HfSn3S5Se3 (R3m)

This crystal was derived from ZrSn3S5Se3 (R3m; itself made from SnS2 by substitution) by replacing Zr by Hf.

Method
We optimised the atoms and lattice with plane-wave HSE06 in our DFT code, keeping the symmetry. We then ran PBEsol+SOC (VASP) on the result. For comparison we relaxed it with r2SCAN (our DFT code) and the machine-learned potential MACE-MPA-0.

Computing times, on virtual CPUs of a shared AMD EPYC server
Method | k-points | One run
HSE06 (our DFT code) | 4×4×4 | 2 min on 4 CPUs
HSE06 (VASP) | 2×2×2 | not given
r2SCAN (our DFT code) | 4×4×4 | 66 s on 1 CPU
PBEsol+SOC (VASP) | 4×4×4 | not given
mBJ (VASP) | 4×4×4 | not given
TASK (VASP) | 4×4×4 | not given
HSE12s (VASP) | 2×2×2 | not given
MACE-MPA-0 | n/a | under 1 s on 1 CPU
One run is the wall time to compute the 12-atom cell from scratch, at fixed geometry with those k-points, plus any analysis of its bands, orbitals and charges, which differs between methods. Semilocal runs correct the energies, forces and stresses of HSE06 (VASP) for a coarse k-mesh, and a single run's time leaves them out.

The formation energy's elemental references include the S8 molecule.

Structure
Trigonal, R3m (No. 160, hexagonal axes), with a = 7.491 Å, c = 18.460 Å
S 3a (0, 0, 0.3814), 9b (0.3471, 0.1735, 0.0420), 3a (0, 0, 0.8660)
Se 9b (0.1640, 0.3280, 0.2082)
Hf 3a (0, 0, 0.6297)
Sn 9b (0.5007, 0.0014, 0.1240)

Hf has 3 S at 2.53 and 3 Se at 2.73 Å; Sn has 4 S at 2.56 to 2.60 and 2 Se at 2.68 Å.

Properties
Property | Method and value
Band gap (eV) | HSE06 gives 1.13, r2SCAN gives 0.62, PBEsol+SOC gives 0.20
Formation energy (eV/atom) | HSE06 gives −0.671, r2SCAN gives −0.734, MACE-MPA-0 gives −0.626
Volume per atom (Å³) | HSE06 gives 24.92, r2SCAN gives 24.96, MACE-MPA-0 gives 25.29
Bulk modulus (GPa) | MACE-MPA-0 gives 33
Harmonic-mean electron mass (m_e) | r2SCAN gives 0.403
Harmonic-mean hole mass (m_e) | r2SCAN gives 0.51
Shear modulus (GPa) | MACE-MPA-0 gives 21

In HSE06 the gap is direct; the valence edge is mainly Se p; the conduction edge is mainly Sn s and S p.

Stability
At 0 K, PBEsol in our DFT code finds no imaginary vibration at the zone centre.